Relaxed structures: RbH

In RbH, a fraction x of the Rb atoms was replaced by Cs. Every composition used one cell of 8 atoms with 4 of these sites, and the atoms and the lattice relaxed.

RbH (Fm-3m), relaxed in optB88-vdW (CP2K):
{"group": "Fm-3m", "cell": {"a": 5.961}, "sites": [["H", "4b", 0, 0, 0.5], ["Rb", "4a", 0, 0, 0]]}

CsRb3H4 (Pm-3m), relaxed in r2SCAN (our DFT code):
{"group": "Pm-3m", "cell": {"a": 6.119}, "sites": [["Cs", "1a", 0, 0, 0], ["H", "1b", 0.5, 0.5, 0.5], ["H", "3d", 0, 0, 0.5], ["Rb", "3c", 0, 0.5, 0.5]]}

CsRb3H4 (Pm-3m), relaxed in optB88-vdW (CP2K):
{"group": "Pm-3m", "cell": {"a": 6.078}, "sites": [["Cs", "1a", 0, 0, 0], ["H", "1b", 0.5, 0.5, 0.5], ["H", "3d", 0, 0, 0.5], ["Rb", "3c", 0, 0.5, 0.5]]}

CsRbH2 (P4/mmm), relaxed in optB88-vdW (CP2K):
{"group": "P4/mmm", "cell": {"a": 4.367, "c": 6.187}, "sites": [["Cs", "1a", 0, 0, 0], ["H", "1b", 0, 0, 0.5], ["H", "1c", 0.5, 0.5, 0], ["Rb", "1d", 0.5, 0.5, 0.5]]}

Cs3RbH4 (Pm-3m), relaxed in optB88-vdW (CP2K):
{"group": "Pm-3m", "cell": {"a": 6.268}, "sites": [["Cs", "3d", 0, 0, 0.5], ["H", "1a", 0, 0, 0], ["H", "3c", 0, 0.5, 0.5], ["Rb", "1b", 0.5, 0.5, 0.5]]}
